Relaxed structures: NiFe2Co

In NiFe2Co, a fraction x of the Fe atoms was replaced by Pd. Every composition used one cell of 12 atoms with 6 of these sites, and the atoms and the lattice relaxed.

NiPd2Co (P-6m2), spin-polarized, relaxed in PBE (VASP):
{"group": "P-6m2", "cell": {"a": 2.698, "c": 8.491}, "sites": [["Co", "1d", "1/3", "2/3", 0.5], ["Ni", "1c", "1/3", "2/3", 0], ["Pd", "2i", "2/3", "1/3", 0.2521]]}
